Relaxed structures: Sn3Ge4SeTe6

In Sn3Ge4SeTe6, one Ge atom in 12 (site 1 of 4) was replaced by Al or Ga. All runs used one cell of 42 atoms, in which the atoms and the lattice relaxed.

Sn3Ge4SeTe6 (Cm), relaxed in r2SCAN (VASP):
{"group": "Cm", "cell": {"a": 7.834, "b": 4.27, "c": 24.957, "beta": 98.62}, "sites": [["Ge", "2a", 0.0345, 0, 0.0085], ["Ge", "2a", 0.1767, 0, 0.4211], ["Ge", "2a", 0.2533, 0.5, 0.1458], ["Ge", "2a", 0.4659, 0, 0.2833], ["Se", "2a", 0.4623, 0, 0.4904], ["Sn", "2a", 0.0671, 0.5, 0.7075], ["Sn", "2a", 0.2935, 0, 0.8626], ["Sn", "2a", 0.3523, 0.5, 0.5522], ["Te", "2a", 0.0613, 0, 0.2196], ["Te", "2a", 0.1288, 0.5, 0.9442], ["Te", "2a", 0.1815, 0, 0.6353], ["Te", "2a", 0.2724, 0.5, 0.3577], ["Te", "2a", 0.3468, 0, 0.0817], ["Te", "2a", 0.4036, 0.5, 0.7899]]}

Sn3Ge4SeTe6 (Cm), relaxed in PBEsol (GPAW):
{"group": "Cm", "cell": {"a": 7.437, "b": 4.235, "c": 24.584, "beta": 96.78}, "sites": [["Ge", "2a", 0.0196, 0, 0.0101], ["Ge", "2a", 0.161, 0, 0.4217], ["Ge", "2a", 0.2387, 0.5, 0.147], ["Ge", "2a", 0.452, 0, 0.2842], ["Se", "2a", 0.4771, 0, 0.4874], ["Sn", "2a", 0.0653, 0.5, 0.7072], ["Sn", "2a", 0.2899, 0, 0.8636], ["Sn", "2a", 0.3497, 0.5, 0.5508], ["Te", "2a", 0.0671, 0, 0.2197], ["Te", "2a", 0.1392, 0.5, 0.9458], ["Te", "2a", 0.194, 0, 0.633], ["Te", "2a", 0.2775, 0.5, 0.3575], ["Te", "2a", 0.3536, 0, 0.0823], ["Te", "2a", 0.4155, 0.5, 0.7894]]}

Al substituting for Ge (site 1 of 4) in Sn3Ge4SeTe6 (Cm), 1 in 12, relaxed in r2SCAN (VASP):
42
Lattice="-6.7531 -3.8989 -0.1627 6.5728 -3.5866 0.0814 2.7333 1.5781 24.7276" pbc="T T T"
Te -0.252 -5.125 1.268
Te -2.282 -1.318 1.283
Te 2.009 -1.242 1.349
Sn -4.39 -2.534 3.251
Sn 0.033 -2.449 3.352
Sn 4.468 -2.333 3.433
Te -2.392 -3.832 5.097
Te 2.058 -3.742 5.178
Te -0.062 -0.036 5.153
Sn -2.12 -1.224 7.14
Sn 0.008 -4.916 7.157
Sn 2.319 -1.122 7.238
Te -4.512 -2.605 8.885
Te -0.08 -2.508 8.966
Te 4.361 -2.402 9.048
Sn -2.079 -3.662 10.966
Sn 2.363 -3.556 11.048
Sn 0.239 0.138 11.049
Se -0.092 -4.975 12.524
Se -2.227 -1.286 12.52
Se 2.218 -1.179 12.605
Ge -3.972 -2.293 14.183
Ge 0.468 -2.186 14.261
Ge 4.913 -2.089 14.342
Te -2.08 -3.668 15.775
Te 2.357 -3.554 15.856
Te 0.228 0.132 15.859
Ge 0.49 -4.639 17.649
Ge -1.653 -0.954 17.639
Ge 2.8 -0.843 17.73
Te -4.18 -2.414 19.178
Te 0.234 -2.318 19.243
Te 4.682 -2.225 19.324
Ge -1.646 -3.422 21.007
Ge 2.786 -3.301 21.088
Ge 0.665 0.384 21.093
Te -1.983 -1.145 22.609
Te 0.302 -4.822 22.659
Te 2.548 -0.914 22.74
Al -3.919 -2.263 24.31
Ge 0.631 -2.101 24.438
Ge 5.069 -1.989 24.52

Al substituting for Ge (site 1 of 4) in Sn3Ge4SeTe6 (Cm), 1 in 12, relaxed in PBEsol (GPAW):
42
Lattice="-6.4157 -3.7041 -0.0577 6.3784 -3.6395 0.0289 2.3137 1.3358 24.4359" pbc="T T T"
Te -0.075 -4.977 1.254
Te -2.14 -1.235 1.261
Te 2.031 -1.216 1.283
Sn -4.238 -2.447 3.254
Sn 0.027 -2.432 3.307
Sn 4.285 -2.4 3.336
Te -2.196 -3.697 5.104
Te 2.078 -3.693 5.133
Te -0.033 -0.019 5.124
Sn 0.008 -4.876 7.123
Sn -2.097 -1.211 7.114
Sn 2.159 -1.195 7.152
Te -4.296 -2.48 8.919
Te -0.037 -2.468 8.954
Te 4.223 -2.438 8.982
Sn -2.069 -3.633 10.941
Sn 2.198 -3.615 10.97
Sn 0.087 0.05 10.97
Se -0.031 -4.903 12.511
Se -2.15 -1.241 12.509
Se 2.117 -1.215 12.54
Ge -4.054 -2.341 14.086
Ge 0.213 -2.312 14.114
Ge 4.483 -2.299 14.142
Te -2.082 -3.651 15.673
Te 2.175 -3.617 15.702
Te 0.066 0.038 15.713
Ge 0.246 -4.742 17.465
Ge -1.881 -1.086 17.468
Ge 2.395 -1.056 17.494
Te -4.17 -2.407 19.042
Te 0.077 -2.391 19.066
Te 4.346 -2.378 19.094
Ge -1.876 -3.527 20.796
Ge 2.386 -3.501 20.825
Ge 0.258 0.149 20.834
Te 0.137 -4.868 22.429
Te -2.07 -1.195 22.403
Te 2.231 -1.087 22.457
Al -4.063 -2.346 24.091
Ge 0.25 -2.31 24.153
Ge 4.503 -2.268 24.182

Ga substituting for Ge (site 1 of 4) in Sn3Ge4SeTe6 (Cm), 1 in 12, relaxed in r2SCAN (VASP):
42
Lattice="-6.8006 -3.9263 -0.1689 6.5887 -3.5593 0.0845 2.7679 1.5981 24.7174" pbc="T T T"
Te -2.354 -1.359 1.337
Te -0.25 -5.023 1.363
Te 2.114 -1.264 1.447
Sn -4.432 -2.559 3.24
Sn 0.05 -2.453 3.327
Sn 4.49 -2.289 3.411
Te -2.421 -3.843 5.101
Te 2.05 -3.734 5.186
Te -0.067 -0.039 5.204
Sn -0.024 -4.931 7.113
Sn -2.136 -1.233 7.128
Sn 2.306 -1.115 7.197
Te -4.562 -2.634 8.861
Te -0.101 -2.517 8.962
Te 4.358 -2.388 9.047
Sn -2.111 -3.673 10.941
Sn 2.352 -3.551 11.025
Sn 0.226 0.13 11.013
Se -0.131 -4.981 12.501
Se -2.25 -1.299 12.508
Se 2.21 -1.183 12.586
Ge -3.993 -2.305 14.163
Ge 0.466 -2.183 14.243
Ge 4.931 -2.064 14.328
Te -2.109 -3.671 15.757
Te 2.355 -3.55 15.841
Te 0.219 0.126 15.843
Ge 0.494 -4.636 17.632
Ge -1.651 -0.953 17.629
Ge 2.821 -0.814 17.717
Te -4.215 -2.433 19.152
Te 0.241 -2.319 19.221
Te 4.701 -2.191 19.306
Ge -1.633 -3.38 21.004
Ge 2.845 -3.283 21.088
Ge 0.671 0.387 21.09
Te 0.242 -4.783 22.615
Te -1.873 -1.081 22.58
Te 2.567 -0.958 22.699
Ga -3.875 -2.237 24.317
Ge 0.662 -2.072 24.444
Ge 5.125 -1.95 24.528

Ga substituting for Ge (site 1 of 4) in Sn3Ge4SeTe6 (Cm), 1 in 12, relaxed in PBEsol (GPAW):
42
Lattice="-6.3589 -3.6713 -0.0385 6.3588 -3.6711 0.0192 2.236 1.291 24.527" pbc="T T T"
Te -0.02 -4.883 1.343
Te -2.141 -1.236 1.33
Te 2.12 -1.246 1.362
Sn -4.211 -2.431 3.303
Sn 0.03 -2.448 3.32
Sn 4.254 -2.421 3.339
Te -2.145 -3.684 5.137
Te 2.096 -3.687 5.156
Te -0.024 -0.014 5.166
Sn 0.013 -4.892 7.143
Sn -2.107 -1.217 7.147
Sn 2.129 -1.214 7.163
Te -4.266 -2.463 8.95
Te -0.028 -2.465 8.964
Te 4.21 -2.463 8.983
Sn -2.08 -3.65 10.987
Sn 2.158 -3.647 11.006
Sn 0.037 0.021 10.997
Se -0.02 -4.914 12.521
Se -2.15 -1.241 12.523
Se 2.093 -1.232 12.54
Ge -4.099 -2.366 14.167
Ge 0.141 -2.36 14.181
Ge 4.385 -2.369 14.201
Te -2.085 -3.652 15.711
Te 2.154 -3.65 15.73
Te 0.032 0.018 15.73
Ge 0.19 -4.791 17.563
Ge -1.948 -1.124 17.569
Ge 2.304 -1.111 17.583
Te -4.171 -2.408 19.086
Te 0.066 -2.411 19.108
Te 4.304 -2.408 19.127
Ge -1.907 -3.557 20.934
Ge 2.324 -3.544 20.954
Ge 0.169 0.098 20.964
Te 0.082 -4.842 22.475
Te -2.017 -1.165 22.465
Te 2.207 -1.18 22.494
Ga -4.079 -2.355 24.237
Ge 0.19 -2.342 24.311
Ge 4.426 -2.336 24.33
